Relaxed structures: IrSbTe

In IrSbTe, every Ir atom was replaced by Co or Rh. Each began in the structure of IrSbTe, and the atoms and the lattice relaxed within its symmetry.

IrSbTe (Pmn21), relaxed in AM05 (Quantum ESPRESSO):
{"group": "Pmn2_1", "cell": {"a": 4.055, "b": 5.262, "c": 6.388}, "sites": [["Ir", "2a", 0, 0.2485, 0.9973], ["Sb", "2a", 0, 0.0244, 0.3614], ["Te", "2a", 0, 0.4645, 0.6251]]}

IrSbTe (Pmn21), relaxed in LAK (VASP):
{"group": "Pmn2_1", "cell": {"a": 4.133, "b": 5.381, "c": 6.51}, "sites": [["Ir", "2a", 0, 0.2464, 0.9971], ["Sb", "2a", 0, 0.0253, 0.3627], ["Te", "2a", 0, 0.4642, 0.624]]}

CoSbTe (Pmn21), relaxed in PBEsol (VASP):
{"group": "Pmn2_1", "cell": {"a": 3.802, "b": 5.195, "c": 6.155}, "sites": [["Co", "2a", 0, 0.2535, 0.9968], ["Sb", "2a", 0, 0.0216, 0.3531], ["Te", "2a", 0, 0.4694, 0.6339]]}

RhSbTe (Pmn21), relaxed in PBEsol (VASP):
{"group": "Pmn2_1", "cell": {"a": 4.002, "b": 5.291, "c": 6.393}, "sites": [["Rh", "2a", 0, 0.2494, 0.9971], ["Sb", "2a", 0, 0.0262, 0.3594], ["Te", "2a", 0, 0.4624, 0.6273]]}

RhSbTe (Pmn21), relaxed in AM05 (Quantum ESPRESSO):
{"group": "Pmn2_1", "cell": {"a": 4.007, "b": 5.286, "c": 6.389}, "sites": [["Rh", "2a", 0, 0.2492, 0.9971], ["Sb", "2a", 0, 0.0261, 0.3598], ["Te", "2a", 0, 0.4622, 0.6268]]}

RhSbTe (Pmn21), relaxed in LAK (VASP):
{"group": "Pmn2_1", "cell": {"a": 4.127, "b": 5.434, "c": 6.564}, "sites": [["Rh", "2a", 0, 0.2459, 0.9968], ["Sb", "2a", 0, 0.0284, 0.3625], ["Te", "2a", 0, 0.4594, 0.6244]]}

CoSbTe (Pmn21), held on the lattice of IrSbTe, relaxed in r2SCAN (VASP):
{"group": "Pmn2_1", "cell": {"a": 4.071, "b": 5.319, "c": 6.436}, "sites": [["Co", "2a", 0, 0.2498, 0.9967], ["Sb", "2a", 0, 0.0212, 0.3574], ["Te", "2a", 0, 0.4687, 0.6298]]}

CoSbTe (Pmn21), held on the lattice of IrSbTe, relaxed in PBEsol (VASP):
{"group": "Pmn2_1", "cell": {"a": 4.056, "b": 5.272, "c": 6.399}, "sites": [["Co", "2a", 0, 0.2523, 0.9967], ["Sb", "2a", 0, 0.018, 0.354], ["Te", "2a", 0, 0.473, 0.6331]]}
